Relaxed structures: CeRu2As2

Biaxial strain was applied to CeRu2As2 in the (001) plane. Positive strain is tensile. The atoms and the rest of the lattice relaxed, so that the only stress is the imposed one.

CeRu2As2 (I4/mmm), -1% biaxial strain in the (001) plane, spin-polarized, relaxed in PBEsol (GPAW):
{"group": "I4/mmm", "cell": {"a": 4.101, "c": 10.32}, "sites": [["As", "4e", 0, 0, 0.3731], ["Ce", "2a", 0, 0, 0], ["Ru", "4d", 0, 0.5, 0.25]]}

CeRu2As2 (I4/mmm), +1% biaxial strain in the (001) plane, spin-polarized, relaxed in PBEsol (GPAW):
{"group": "I4/mmm", "cell": {"a": 4.184, "c": 10.112}, "sites": [["As", "4e", 0, 0, 0.3724], ["Ce", "2a", 0, 0, 0], ["Ru", "4d", 0, 0.5, 0.25]]}

CeRu2As2 (I4/mmm), +2% biaxial strain in the (001) plane, spin-polarized, relaxed in PBEsol (GPAW):
{"group": "I4/mmm", "cell": {"a": 4.225, "c": 10.028}, "sites": [["As", "4e", 0, 0, 0.3718], ["Ce", "2a", 0, 0, 0], ["Ru", "4d", 0, 0.5, 0.25]]}

CeRu2As2 (I4/mmm), +2% biaxial strain in the (001) plane, other dimensions held, spin-polarized, relaxed in PBEsol (GPAW):
{"group": "I4/mmm", "cell": {"a": 4.225, "c": 10.207}, "sites": [["As", "4e", 0, 0, 0.3706], ["Ce", "2a", 0, 0, 0], ["Ru", "4d", 0, 0.5, 0.25]]}
